SrNiAgGa (R3m)

SrNiAgGa was built from SrNiCuGa (R3m) by replacing Cu by Ag.

How was it computed?
The geometry is from r2SCAN (500 eV cutoff) under symmetry constraints. Values from the hybrid HSE06, PBEsol and the machine-learned potential MACE-MPA-0 follow a separate relaxation.

Computing times, on virtual CPUs of a shared Intel Xeon server
Method | k-points | One run
r2SCAN | 10×10×10 | 2.5 min on 1 CPU
PBEsol | 10×10×10 | 96 s on 1 CPU
r2SCAN+rVV10 | 10×10×10 | 76 s on 1 CPU
HSE06 | 8×8×8 | 2.2 min on 4 CPUs
MACE-MPA-0 | n/a | under 1 s on 1 CPU
One run is the wall time to compute the 4-atom cell from scratch, at fixed geometry with those k-points, plus any analysis of its bands, orbitals and charges, which differs between methods.

The properties listed below are for a state with no moment on Ni. The Fermi velocity is from interpolated bands, which at times puts it 10 to 20% too low. HSE06 tends to make a metal's bands too wide and its moments too large, so a GGA is often nearer to measurement. The density of states is a broadened average over interpolated bands, and can be 20% or more from the value at the Fermi level itself.

Where are the atoms?
The crystal is trigonal, R3m (No. 160, hexagonal axes), with a = 4.326 Å, c = 16.072 Å. Its sites are Ni 3a (0, 0, 0.1903); Ag 3a (0, 0, 0.8015); Ga 3a (0, 0, 0.5179); Sr 3a (0, 0, 0.9972).

What is known of its stability?
At 0 K, r2SCAN finds no imaginary vibration at the zone centre.

What does the calculation predict?
Formation energy (eV/atom): r2SCAN gives −0.257, HSE06 gives −0.246, PBEsol gives −0.264, MACE-MPA-0 gives −0.278
Volume per atom (Å³): r2SCAN gives 21.70, HSE06 gives 22.05, PBEsol gives 21.13, MACE-MPA-0 gives 22.52
Bulk modulus (GPa): MACE-MPA-0 gives 49
Density of states at E_F (states/eV per atom): r2SCAN gives 0.53, HSE06 gives 0.47, PBEsol gives 0.54
Highest phonon at Γ (cm⁻¹): r2SCAN gives 203, HSE06 gives 192, PBEsol gives 211, MACE-MPA-0 gives 176
Mean Fermi velocity (10⁵ m/s): r2SCAN gives 6.0, HSE06 gives 7.1, PBEsol gives 5.9

It has no band gap in r2SCAN, and the states at the Fermi level are mainly Ga p and Ni d. It has none in HSE06 either.